Relaxed structures: InGa3P2As2

In InGa3P2As2, one P atom in 8 was replaced by N or Ge. All runs used one cell of 32 atoms, in which the atoms and the lattice relaxed.

InGa3P2As2 (P-4m2), relaxed in r2SCAN+SOC:
{"group": "P-4m2", "cell": {"a": 3.997, "c": 11.394}, "sites": [["As", "2g", 0, 0.5, 0.6449], ["Ga", "1b", 0.5, 0.5, 0], ["Ga", "2e", 0, 0, 0.2319], ["In", "1c", 0.5, 0.5, 0.5], ["P", "2g", 0, 0.5, 0.1159]]}

InGa3P2As2 (P-4m2), relaxed in HSE06:
{"group": "P-4m2", "cell": {"a": 4.004, "c": 11.423}, "sites": [["As", "2g", 0, 0.5, 0.6442], ["Ga", "1b", 0.5, 0.5, 0], ["Ga", "2e", 0, 0, 0.2322], ["In", "1c", 0.5, 0.5, 0.5], ["P", "2g", 0, 0.5, 0.1161]]}

N substituting for P in InGa3P2As2 (P-4m2), 1 in 8, relaxed in r2SCAN:
32
Lattice="0 7.9219 0 -7.922 0 0 3.961 3.9609 11.2347" pbc="T T T"
Ga -5.972 5.941 0.006
Ga -1.95 5.941 0.006
Ga -6.172 1.98 0.164
Ga -1.75 1.98 0.164
P -3.961 1.98 1.283
N 0 1.98 1.287
P -3.961 5.941 1.301
P 0 5.941 1.325
Ga 0 3.709 2.426
Ga 0 8.174 2.426
Ga -3.961 3.934 2.605
Ga -3.961 7.949 2.605
As -5.995 3.897 3.925
As -1.927 3.897 3.925
As -5.995 7.985 3.925
As -1.927 7.985 3.925
In -1.913 5.941 5.512
In 1.913 5.941 5.512
In -1.95 9.902 5.659
In 1.95 9.902 5.659
As -3.961 5.941 7.12
As 0 5.941 7.249
As -3.961 9.902 7.254
As 0 9.902 7.381
Ga -3.961 3.991 8.6
Ga -3.961 7.892 8.6
Ga 0 4.024 8.732
Ga 0 7.859 8.732
P -2.036 4.007 9.995
P 2.036 4.007 9.995
P -2.036 7.875 9.995
P 2.036 7.875 9.995

N substituting for P in InGa3P2As2 (P-4m2), 1 in 8, relaxed in PBEsol:
32
Lattice="0 7.9076 0 -7.9074 0 0 3.9537 3.9538 11.1875" pbc="T T T"
Ga -5.963 5.931 0.007
Ga -1.945 5.931 0.007
Ga -6.164 1.977 0.166
Ga -1.744 1.977 0.166
P -3.954 1.977 1.267
N 0 1.977 1.278
P -3.954 5.931 1.295
P 0 5.931 1.329
Ga 0 3.698 2.409
Ga 0 8.163 2.409
Ga -3.954 3.925 2.591
Ga -3.954 7.936 2.591
As -5.987 3.887 3.908
As -1.92 3.887 3.908
As -5.987 7.975 3.908
As -1.92 7.975 3.908
In -1.905 5.931 5.483
In 1.905 5.931 5.483
In -1.943 9.884 5.639
In 1.943 9.884 5.639
As -3.954 5.931 7.079
As 0 5.931 7.217
As -3.954 9.884 7.223
As 0 9.884 7.358
Ga -3.954 3.988 8.563
Ga -3.954 7.874 8.563
Ga 0 4.02 8.703
Ga 0 7.842 8.703
P -2.034 4.001 9.956
P 2.034 4.001 9.956
P -2.034 7.86 9.956
P 2.034 7.86 9.956

N substituting for P in InGa3P2As2 (P-4m2), 1 in 8, relaxed in r2SCAN+SOC:
32
Lattice="0 7.9209 0 -7.9209 0 0 3.9604 3.9605 11.2336" pbc="T T T"
Ga -5.971 5.941 0.006
Ga -1.95 5.941 0.006
Ga -6.172 1.98 0.164
Ga -1.749 1.98 0.164
P -3.96 1.98 1.283
N 0 1.98 1.287
P -3.96 5.941 1.301
P 0 5.941 1.325
Ga 0 3.709 2.426
Ga 0 8.173 2.426
Ga -3.96 3.934 2.605
Ga -3.96 7.948 2.605
As -5.994 3.897 3.925
As -1.926 3.897 3.925
As -5.994 7.984 3.925
As -1.926 7.984 3.925
In -1.913 5.941 5.512
In 1.913 5.941 5.512
In -1.95 9.901 5.658
In 1.95 9.901 5.658
As -3.96 5.941 7.119
As 0 5.941 7.247
As -3.96 9.901 7.252
As 0 9.901 7.379
Ga -3.96 3.991 8.599
Ga -3.96 7.891 8.599
Ga 0 4.024 8.73
Ga 0 7.858 8.73
P -2.036 4.007 9.994
P 2.036 4.007 9.994
P -2.036 7.875 9.994
P 2.036 7.875 9.994

N substituting for P in InGa3P2As2 (P-4m2), 1 in 8, relaxed in HSE06:
32
Lattice="0 7.9308 0 -7.9304 0 0 3.9652 3.9654 11.2603" pbc="T T T"
Ga -5.979 5.948 0.007
Ga -1.951 5.948 0.007
Ga -6.183 1.983 0.167
Ga -1.748 1.983 0.167
P -3.965 1.983 1.286
N 0 1.983 1.292
P -3.965 5.948 1.306
P 0 5.948 1.333
Ga 0 3.709 2.433
Ga 0 8.188 2.433
Ga -3.965 3.938 2.614
Ga -3.965 7.958 2.614
As -6.003 3.9 3.941
As -1.927 3.9 3.941
As -6.003 7.996 3.941
As -1.927 7.996 3.941
In -1.915 5.948 5.523
In 1.915 5.948 5.523
In -1.951 9.914 5.673
In 1.951 9.914 5.673
As -3.965 5.948 7.126
As 0 5.948 7.257
As -3.965 9.914 7.263
As 0 9.914 7.391
Ga -3.965 3.997 8.615
Ga -3.965 7.899 8.615
Ga 0 4.029 8.749
Ga 0 7.867 8.749
P -2.039 4.013 10.017
P 2.039 4.013 10.017
P -2.039 7.883 10.017
P 2.039 7.883 10.017

Ge substituting for P in InGa3P2As2 (P-4m2), 1 in 8, relaxed in r2SCAN:
32
Lattice="0 7.9641 0 -8.0046 0 0 4.0023 3.982 11.517" pbc="T T T"
Ga -6.001 5.973 0.001
Ga -2.004 5.973 0.001
P -4.002 1.991 1.312
Ge 0 1.991 1.328
P -4.002 5.973 1.327
P 0 5.973 1.343
Ga -4.002 3.979 2.649
Ga -4.002 7.967 2.649
Ga 0 4.002 2.709
Ga 0 7.944 2.709
As -5.987 4.015 4.097
As -2.018 4.015 4.097
As -5.987 7.931 4.097
As -2.018 7.931 4.097
In -5.984 1.991 5.736
In -2.021 1.991 5.736
In -5.974 5.973 5.812
In -2.031 5.973 5.812
As 0 5.973 7.432
As -4.002 9.955 7.426
As 0 9.955 7.363
As -4.002 5.973 7.493
Ga 0 3.951 8.821
Ga 0 7.995 8.821
Ga -4.002 3.964 8.878
Ga -4.002 7.982 8.878
P -1.977 3.968 10.165
P 1.977 3.968 10.165
P -1.977 7.978 10.165
P 1.977 7.978 10.165
Ga -1.987 5.973 11.494
Ga 1.987 5.973 11.494

Ge substituting for P in InGa3P2As2 (P-4m2), 1 in 8, relaxed in PBEsol:
32
Lattice="0 7.9464 0 -7.9844 0 0 3.9922 3.9732 11.4804" pbc="T T T"
Ga -5.986 5.96 0.003
Ga -1.998 5.96 0.003
P -3.992 1.987 1.306
Ge 0 1.987 1.326
P -3.992 5.96 1.322
P 0 5.96 1.339
Ga -3.992 3.97 2.637
Ga -3.992 7.949 2.637
Ga 0 3.996 2.698
Ga 0 7.923 2.698
As -5.971 4.01 4.084
As -2.013 4.01 4.084
As -5.971 7.909 4.084
As -2.013 7.909 4.084
In -5.966 1.987 5.712
In -2.018 1.987 5.712
In -5.955 5.96 5.798
In -2.029 5.96 5.798
As 0 9.933 7.332
As 0 5.96 7.408
As -3.992 9.933 7.401
As -3.992 5.96 7.477
Ga 0 3.939 8.793
Ga 0 7.981 8.793
Ga -3.992 3.952 8.856
Ga -3.992 7.967 8.856
P -1.971 3.959 10.135
P 1.971 3.959 10.135
P -1.971 7.961 10.135
P 1.971 7.961 10.135
Ga -1.98 5.96 11.455
Ga 1.98 5.96 11.455

Ge substituting for P in InGa3P2As2 (P-4m2), 1 in 8, relaxed in r2SCAN+SOC:
32
Lattice="0 7.9664 0 -8.0047 0 0 4.0023 3.9832 11.5093" pbc="T T T"
Ga -6.001 5.975 0.001
Ga -2.003 5.975 0.001
P -4.002 1.992 1.311
Ge 0 1.992 1.328
P -4.002 5.975 1.327
P 0 5.975 1.343
Ga -4.002 3.98 2.648
Ga -4.002 7.97 2.648
Ga 0 4.003 2.706
Ga 0 7.946 2.706
As -5.988 4.016 4.095
As -2.017 4.016 4.095
As -5.988 7.934 4.095
As -2.017 7.934 4.095
In -5.984 1.992 5.732
In -2.021 1.992 5.732
In -5.974 5.975 5.807
In -2.03 5.975 5.807
As 0 5.975 7.426
As -4.002 9.958 7.42
As 0 9.958 7.358
As -4.002 5.975 7.487
Ga 0 3.952 8.815
Ga 0 7.997 8.815
Ga -4.002 3.965 8.872
Ga -4.002 7.985 8.872
P -1.978 3.97 10.159
P 1.978 3.97 10.159
P -1.978 7.98 10.159
P 1.978 7.98 10.159
Ga -1.988 5.975 11.487
Ga 1.988 5.975 11.487

Ge substituting for P in InGa3P2As2 (P-4m2), 1 in 8, relaxed in HSE06:
32
Lattice="0 7.9974 0 -8.0176 0 0 4.0088 3.9987 11.5245" pbc="T T T"
Ga -6.01 5.998 0
Ga -2.008 5.998 0
P -4.009 1.999 1.319
Ge 0 1.999 1.335
P -4.009 5.998 1.332
P 0 5.998 1.344
Ga -4.009 3.996 2.657
Ga 0 4.026 2.713
Ga -4.009 8 2.657
Ga 0 7.971 2.713
As -5.997 4.031 4.11
As -2.021 4.031 4.11
As -5.997 7.965 4.11
As -2.021 7.965 4.11
In -5.994 1.999 5.737
In -2.023 1.999 5.737
In -5.984 5.998 5.813
In -2.034 5.998 5.813
As 0 5.998 7.43
As -4.009 9.997 7.423
As 0 9.997 7.364
As -4.009 5.998 7.49
Ga 0 3.969 8.822
Ga 0 8.027 8.822
Ga -4.009 3.981 8.877
Ga -4.009 8.015 8.877
P -1.981 3.984 10.171
P 1.981 3.984 10.171
P -1.981 8.012 10.171
P 1.981 8.012 10.171
Ga -1.986 5.998 11.497
Ga 1.986 5.998 11.497
